Relaxed structures: NbTi3Sb2P2

A uniaxial stress strained NbTi3Sb2P2 along [0001]. Positive strain is tensile. The atoms and the rest of the lattice relaxed, so that the only stress is the imposed one.

NbTi3Sb2P2 (P3m1), -1.5% uniaxial strain along [0001], relaxed in r2SCAN:
{"group": "P3m1", "cell": {"a": 3.676, "c": 12.376}, "sites": [["Nb", "1a", 0, 0, 0.9968], ["P", "1c", "2/3", "1/3", 0.3999], ["P", "1c", "2/3", "1/3", 0.8929], ["Sb", "1a", 0, 0, 0.6479], ["Sb", "1b", "1/3", "2/3", 0.1518], ["Ti", "1a", 0, 0, 0.3006], ["Ti", "1b", "1/3", "2/3", 0.4994], ["Ti", "1b", "1/3", "2/3", 0.7976]]}

NbTi3Sb2P2 (P3m1), -1.5% uniaxial strain along [0001], relaxed in PBEsol:
{"group": "P3m1", "cell": {"a": 3.634, "c": 12.295}, "sites": [["Nb", "1a", 0, 0, 0.9969], ["P", "1c", "2/3", "1/3", 0.4001], ["P", "1c", "2/3", "1/3", 0.8922], ["Sb", "1a", 0, 0, 0.6478], ["Sb", "1b", "1/3", "2/3", 0.1523], ["Ti", "1a", 0, 0, 0.3011], ["Ti", "1b", "1/3", "2/3", 0.4991], ["Ti", "1b", "1/3", "2/3", 0.7974]]}

NbTi3Sb2P2 (P3m1), -1.5% uniaxial strain along [0001], relaxed in HSE06:
{"group": "P3m1", "cell": {"a": 3.65, "c": 12.277}, "sites": [["Nb", "1a", 0, 0, 0.9962], ["P", "1c", "2/3", "1/3", 0.4], ["P", "1c", "2/3", "1/3", 0.8924], ["Sb", "1a", 0, 0, 0.6479], ["Sb", "1b", "1/3", "2/3", 0.152], ["Ti", "1a", 0, 0, 0.3007], ["Ti", "1b", "1/3", "2/3", 0.4994], ["Ti", "1b", "1/3", "2/3", 0.7981]]}

NbTi3Sb2P2 (P3m1), +1.5% uniaxial strain along [0001], relaxed in r2SCAN:
{"group": "P3m1", "cell": {"a": 3.639, "c": 12.753}, "sites": [["Nb", "1a", 0, 0, 0.9967], ["P", "1c", "2/3", "1/3", 0.3998], ["P", "1c", "2/3", "1/3", 0.8933], ["Sb", "1a", 0, 0, 0.648], ["Sb", "1b", "1/3", "2/3", 0.1512], ["Ti", "1a", 0, 0, 0.3008], ["Ti", "1b", "1/3", "2/3", 0.4991], ["Ti", "1b", "1/3", "2/3", 0.7979]]}

NbTi3Sb2P2 (P3m1), +1.5% uniaxial strain along [0001], relaxed in PBEsol:
{"group": "P3m1", "cell": {"a": 3.596, "c": 12.669}, "sites": [["Nb", "1a", 0, 0, 0.9967], ["P", "1c", "2/3", "1/3", 0.4], ["P", "1c", "2/3", "1/3", 0.8927], ["Sb", "1a", 0, 0, 0.6479], ["Sb", "1b", "1/3", "2/3", 0.1516], ["Ti", "1a", 0, 0, 0.3013], ["Ti", "1b", "1/3", "2/3", 0.4988], ["Ti", "1b", "1/3", "2/3", 0.7977]]}

NbTi3Sb2P2 (P3m1), +1.5% uniaxial strain along [0001], relaxed in HSE06:
{"group": "P3m1", "cell": {"a": 3.613, "c": 12.651}, "sites": [["Nb", "1a", 0, 0, 0.9962], ["P", "1c", "2/3", "1/3", 0.3999], ["P", "1c", "2/3", "1/3", 0.8929], ["Sb", "1a", 0, 0, 0.6481], ["Sb", "1b", "1/3", "2/3", 0.1514], ["Ti", "1a", 0, 0, 0.3009], ["Ti", "1b", "1/3", "2/3", 0.4991], ["Ti", "1b", "1/3", "2/3", 0.7983]]}

NbTi3Sb2P2 (P3m1), +3% uniaxial strain along [0001], relaxed in r2SCAN:
{"group": "P3m1", "cell": {"a": 3.621, "c": 12.941}, "sites": [["Nb", "1a", 0, 0, 0.9966], ["P", "1c", "2/3", "1/3", 0.3998], ["P", "1c", "2/3", "1/3", 0.8935], ["Sb", "1a", 0, 0, 0.6481], ["Sb", "1b", "1/3", "2/3", 0.1509], ["Ti", "1a", 0, 0, 0.3009], ["Ti", "1b", "1/3", "2/3", 0.4989], ["Ti", "1b", "1/3", "2/3", 0.7981]]}

NbTi3Sb2P2 (P3m1), +3% uniaxial strain along [0001], relaxed in PBEsol:
{"group": "P3m1", "cell": {"a": 3.578, "c": 12.857}, "sites": [["Nb", "1a", 0, 0, 0.9965], ["P", "1c", "2/3", "1/3", 0.4], ["P", "1c", "2/3", "1/3", 0.8929], ["Sb", "1a", 0, 0, 0.648], ["Sb", "1b", "1/3", "2/3", 0.1513], ["Ti", "1a", 0, 0, 0.3015], ["Ti", "1b", "1/3", "2/3", 0.4988], ["Ti", "1b", "1/3", "2/3", 0.7978]]}

NbTi3Sb2P2 (P3m1), +3% uniaxial strain along [0001], relaxed in HSE06:
{"group": "P3m1", "cell": {"a": 3.595, "c": 12.838}, "sites": [["Nb", "1a", 0, 0, 0.9961], ["P", "1c", "2/3", "1/3", 0.3999], ["P", "1c", "2/3", "1/3", 0.8931], ["Sb", "1a", 0, 0, 0.6482], ["Sb", "1b", "1/3", "2/3", 0.151], ["Ti", "1a", 0, 0, 0.3011], ["Ti", "1b", "1/3", "2/3", 0.499], ["Ti", "1b", "1/3", "2/3", 0.7984]]}

NbTi3Sb2P2 (P3m1), +3% uniaxial strain along [0001], other dimensions held, relaxed in r2SCAN:
{"group": "P3m1", "cell": {"a": 3.658, "c": 12.941}, "sites": [["Nb", "1a", 0, 0, 0.9963], ["P", "1c", "2/3", "1/3", 0.3997], ["P", "1c", "2/3", "1/3", 0.8937], ["Sb", "1a", 0, 0, 0.6482], ["Sb", "1b", "1/3", "2/3", 0.1506], ["Ti", "1a", 0, 0, 0.301], ["Ti", "1b", "1/3", "2/3", 0.4987], ["Ti", "1b", "1/3", "2/3", 0.7985]]}

NbTi3Sb2P2 (P3m1), +3% uniaxial strain along [0001], other dimensions held, relaxed in PBEsol:
{"group": "P3m1", "cell": {"a": 3.615, "c": 12.857}, "sites": [["Nb", "1a", 0, 0, 0.9963], ["P", "1c", "2/3", "1/3", 0.3999], ["P", "1c", "2/3", "1/3", 0.8932], ["Sb", "1a", 0, 0, 0.6481], ["Sb", "1b", "1/3", "2/3", 0.151], ["Ti", "1a", 0, 0, 0.3016], ["Ti", "1b", "1/3", "2/3", 0.4984], ["Ti", "1b", "1/3", "2/3", 0.7984]]}

NbTi3Sb2P2 (P3m1), +3% uniaxial strain along [0001], other dimensions held, relaxed in HSE06:
{"group": "P3m1", "cell": {"a": 3.632, "c": 12.838}, "sites": [["Nb", "1a", 0, 0, 0.9958], ["P", "1c", "2/3", "1/3", 0.3998], ["P", "1c", "2/3", "1/3", 0.8933], ["Sb", "1a", 0, 0, 0.6483], ["Sb", "1b", "1/3", "2/3", 0.1507], ["Ti", "1a", 0, 0, 0.3012], ["Ti", "1b", "1/3", "2/3", 0.4987], ["Ti", "1b", "1/3", "2/3", 0.799]]}
